Relaxed structures: Si3Ge2Sn

In Si3Ge2Sn, every Si atom was replaced by Nb, Hf, Ta or Pb. Each began in the structure of Si3Ge2Sn, and the atoms and the lattice relaxed within its symmetry.

Si3Ge2Sn (P3m1), relaxed in r2SCAN (our DFT code):
{"group": "P3m1", "cell": {"a": 4.032, "c": 19.8}, "sites": [["Ge", "1a", 0, 0, 0.0075], ["Ge", "1a", 0, 0, 0.4822], ["Ge", "1b", "1/3", "2/3", 0.0486], ["Ge", "1c", "2/3", "1/3", 0.8481], ["Si", "1a", 0, 0, 0.3616], ["Si", "1a", 0, 0, 0.8863], ["Si", "1b", "1/3", "2/3", 0.17], ["Si", "1b", "1/3", "2/3", 0.665], ["Si", "1c", "2/3", "1/3", 0.2062], ["Si", "1c", "2/3", "1/3", 0.3254], ["Sn", "1b", "1/3", "2/3", 0.5347], ["Sn", "1c", "2/3", "1/3", 0.7143]]}

Si3Ge2Sn (P3m1), relaxed in LDA (VASP):
{"group": "P3m1", "cell": {"a": 4.01, "c": 19.693}, "sites": [["Ge", "1a", 0, 0, 0.0081], ["Ge", "1a", 0, 0, 0.4811], ["Ge", "1b", "1/3", "2/3", 0.0492], ["Ge", "1c", "2/3", "1/3", 0.8487], ["Si", "1a", 0, 0, 0.3602], ["Si", "1a", 0, 0, 0.8867], ["Si", "1b", "1/3", "2/3", 0.1708], ["Si", "1b", "1/3", "2/3", 0.6648], ["Si", "1c", "2/3", "1/3", 0.2058], ["Si", "1c", "2/3", "1/3", 0.325], ["Sn", "1b", "1/3", "2/3", 0.5346], ["Sn", "1c", "2/3", "1/3", 0.715]]}

Si3Ge2Sn (P3m1), relaxed in r2SCAN+SOC (our DFT code):
{"group": "P3m1", "cell": {"a": 4.031, "c": 19.799}, "sites": [["Ge", "1a", 0, 0, 0.0075], ["Ge", "1a", 0, 0, 0.4821], ["Ge", "1b", "1/3", "2/3", 0.0487], ["Ge", "1c", "2/3", "1/3", 0.8482], ["Si", "1a", 0, 0, 0.3615], ["Si", "1a", 0, 0, 0.8864], ["Si", "1b", "1/3", "2/3", 0.1701], ["Si", "1b", "1/3", "2/3", 0.665], ["Si", "1c", "2/3", "1/3", 0.2061], ["Si", "1c", "2/3", "1/3", 0.3254], ["Sn", "1b", "1/3", "2/3", 0.5348], ["Sn", "1c", "2/3", "1/3", 0.7144]]}

Nb3Ge2Sn (P3m1), unstable to distortion according to a learned potential, relaxed in PBEsol (our DFT code):
{"group": "P3m1", "cell": {"a": 4.175, "c": 16.759}, "sites": [["Ge", "1a", 0, 0, 0.0111], ["Ge", "1a", 0, 0, 0.4354], ["Ge", "1b", "1/3", "2/3", 0.0728], ["Ge", "1c", "2/3", "1/3", 0.9181], ["Nb", "1a", 0, 0, 0.2759], ["Nb", "1a", 0, 0, 0.8481], ["Nb", "1b", "1/3", "2/3", 0.2315], ["Nb", "1b", "1/3", "2/3", 0.6807], ["Nb", "1c", "2/3", "1/3", 0.1491], ["Nb", "1c", "2/3", "1/3", 0.3583], ["Sn", "1b", "1/3", "2/3", 0.5155], ["Sn", "1c", "2/3", "1/3", 0.7536]]}

Nb3Ge2Sn (P3m1), unstable to distortion according to a learned potential, relaxed in LDA (VASP):
{"group": "P3m1", "cell": {"a": 4.165, "c": 16.725}, "sites": [["Ge", "1a", 0, 0, 0.0102], ["Ge", "1a", 0, 0, 0.4366], ["Ge", "1b", "1/3", "2/3", 0.0724], ["Ge", "1c", "2/3", "1/3", 0.9171], ["Nb", "1a", 0, 0, 0.2773], ["Nb", "1a", 0, 0, 0.8474], ["Nb", "1b", "1/3", "2/3", 0.231], ["Nb", "1b", "1/3", "2/3", 0.6806], ["Nb", "1c", "2/3", "1/3", 0.1487], ["Nb", "1c", "2/3", "1/3", 0.3595], ["Sn", "1b", "1/3", "2/3", 0.5164], ["Sn", "1c", "2/3", "1/3", 0.7527]]}

Nb3Ge2Sn (P3m1), unstable to distortion according to a learned potential, relaxed in r2SCAN+SOC (our DFT code):
{"group": "P3m1", "cell": {"a": 4.195, "c": 17.121}, "sites": [["Ge", "1a", 0, 0, 0.0108], ["Ge", "1a", 0, 0, 0.4362], ["Ge", "1b", "1/3", "2/3", 0.0749], ["Ge", "1c", "2/3", "1/3", 0.9111], ["Nb", "1a", 0, 0, 0.2782], ["Nb", "1a", 0, 0, 0.8497], ["Nb", "1b", "1/3", "2/3", 0.2322], ["Nb", "1b", "1/3", "2/3", 0.6784], ["Nb", "1c", "2/3", "1/3", 0.153], ["Nb", "1c", "2/3", "1/3", 0.3592], ["Sn", "1b", "1/3", "2/3", 0.5153], ["Sn", "1c", "2/3", "1/3", 0.7513]]}

Ta3Ge2Sn (P3m1), unstable to distortion according to a learned potential, relaxed in PBEsol (our DFT code):
{"group": "P3m1", "cell": {"a": 4.368, "c": 14.935}, "sites": [["Ge", "1a", 0, 0, 0.005], ["Ge", "1a", 0, 0, 0.4617], ["Ge", "1b", "1/3", "2/3", 0.0694], ["Ge", "1c", "2/3", "1/3", 0.8631], ["Sn", "1b", "1/3", "2/3", 0.5455], ["Sn", "1c", "2/3", "1/3", 0.6719], ["Ta", "1a", 0, 0, 0.2878], ["Ta", "1a", 0, 0, 0.8252], ["Ta", "1b", "1/3", "2/3", 0.2446], ["Ta", "1b", "1/3", "2/3", 0.7503], ["Ta", "1c", "2/3", "1/3", 0.1537], ["Ta", "1c", "2/3", "1/3", 0.3717]]}

Ta3Ge2Sn (P3m1), unstable to distortion according to a learned potential, relaxed in LDA (VASP):
{"group": "P3m1", "cell": {"a": 4.34, "c": 14.879}, "sites": [["Ge", "1a", 0, 0, 0.004], ["Ge", "1a", 0, 0, 0.4619], ["Ge", "1b", "1/3", "2/3", 0.0692], ["Ge", "1c", "2/3", "1/3", 0.8646], ["Sn", "1b", "1/3", "2/3", 0.5459], ["Sn", "1c", "2/3", "1/3", 0.6722], ["Ta", "1a", 0, 0, 0.2879], ["Ta", "1a", 0, 0, 0.8243], ["Ta", "1b", "1/3", "2/3", 0.2443], ["Ta", "1b", "1/3", "2/3", 0.7502], ["Ta", "1c", "2/3", "1/3", 0.1542], ["Ta", "1c", "2/3", "1/3", 0.3713]]}

Ta3Ge2Sn (P3m1), unstable to distortion according to a learned potential, relaxed in r2SCAN+SOC (our DFT code):
{"group": "P3m1", "cell": {"a": 4.387, "c": 15.212}, "sites": [["Ge", "1a", 0, 0, 0.0048], ["Ge", "1a", 0, 0, 0.4605], ["Ge", "1b", "1/3", "2/3", 0.072], ["Ge", "1c", "2/3", "1/3", 0.8575], ["Sn", "1b", "1/3", "2/3", 0.5462], ["Sn", "1c", "2/3", "1/3", 0.6716], ["Ta", "1a", 0, 0, 0.2889], ["Ta", "1a", 0, 0, 0.827], ["Ta", "1b", "1/3", "2/3", 0.2445], ["Ta", "1b", "1/3", "2/3", 0.75], ["Ta", "1c", "2/3", "1/3", 0.1563], ["Ta", "1c", "2/3", "1/3", 0.3707]]}

Pb3Ge2Sn (P3m1), unstable to distortion according to a learned potential, relaxed in r2SCAN (our DFT code):
{"group": "P3m1", "cell": {"a": 4.34, "c": 25.052}, "sites": [["Ge", "1a", 0, 0, 0.5221], ["Ge", "1a", 0, 0, 0.9829], ["Ge", "1b", "1/3", "2/3", 0.0117], ["Ge", "1c", "2/3", "1/3", 0.8321], ["Pb", "1a", 0, 0, 0.413], ["Pb", "1a", 0, 0, 0.8726], ["Pb", "1b", "1/3", "2/3", 0.1212], ["Pb", "1b", "1/3", "2/3", 0.6744], ["Pb", "1c", "2/3", "1/3", 0.1931], ["Pb", "1c", "2/3", "1/3", 0.3416], ["Sn", "1b", "1/3", "2/3", 0.5577], ["Sn", "1c", "2/3", "1/3", 0.7276]]}

Pb3Ge2Sn (P3m1), unstable to distortion according to a learned potential, relaxed in PBEsol (our DFT code):
{"group": "P3m1", "cell": {"a": 4.264, "c": 25.162}, "sites": [["Ge", "1a", 0, 0, 0.52], ["Ge", "1a", 0, 0, 0.9842], ["Ge", "1b", "1/3", "2/3", 0.0133], ["Ge", "1c", "2/3", "1/3", 0.8327], ["Pb", "1a", 0, 0, 0.411], ["Pb", "1a", 0, 0, 0.8748], ["Pb", "1b", "1/3", "2/3", 0.1227], ["Pb", "1b", "1/3", "2/3", 0.6729], ["Pb", "1c", "2/3", "1/3", 0.1986], ["Pb", "1c", "2/3", "1/3", 0.3338], ["Sn", "1b", "1/3", "2/3", 0.557], ["Sn", "1c", "2/3", "1/3", 0.7291]]}

Pb3Ge2Sn (P3m1), unstable to distortion according to a learned potential, relaxed in LDA (VASP) (doubtful: it relaxed to a cell whose proportions differ from the given one's by over 8%):
{"group": "P3m1", "cell": {"a": 4.483, "c": 22.683}, "sites": [["Ge", "1a", 0, 0, 0.508], ["Ge", "1a", 0, 0, 0], ["Ge", "1b", "1/3", "2/3", 0.0235], ["Ge", "1c", "2/3", "1/3", 0.8385], ["Pb", "1a", 0, 0, 0.3879], ["Pb", "1a", 0, 0, 0.8787], ["Pb", "1b", "1/3", "2/3", 0.144], ["Pb", "1b", "1/3", "2/3", 0.6707], ["Pb", "1c", "2/3", "1/3", 0.2017], ["Pb", "1c", "2/3", "1/3", 0.3307], ["Sn", "1b", "1/3", "2/3", 0.5432], ["Sn", "1c", "2/3", "1/3", 0.7231]]}

Pb3Ge2Sn (P3m1), unstable to distortion according to a learned potential, relaxed in r2SCAN+SOC (our DFT code) (doubtful: it relaxed to a cell whose proportions differ from the given one's by over 8%):
{"group": "P3m1", "cell": {"a": 4.532, "c": 22.976}, "sites": [["Ge", "1a", 0, 0, 0.5097], ["Ge", "1a", 0, 0, 0.9976], ["Ge", "1b", "1/3", "2/3", 0.0225], ["Ge", "1c", "2/3", "1/3", 0.8379], ["Pb", "1a", 0, 0, 0.39], ["Pb", "1a", 0, 0, 0.8771], ["Pb", "1b", "1/3", "2/3", 0.1426], ["Pb", "1b", "1/3", "2/3", 0.6721], ["Pb", "1c", "2/3", "1/3", 0.2014], ["Pb", "1c", "2/3", "1/3", 0.3317], ["Sn", "1b", "1/3", "2/3", 0.5446], ["Sn", "1c", "2/3", "1/3", 0.7228]]}
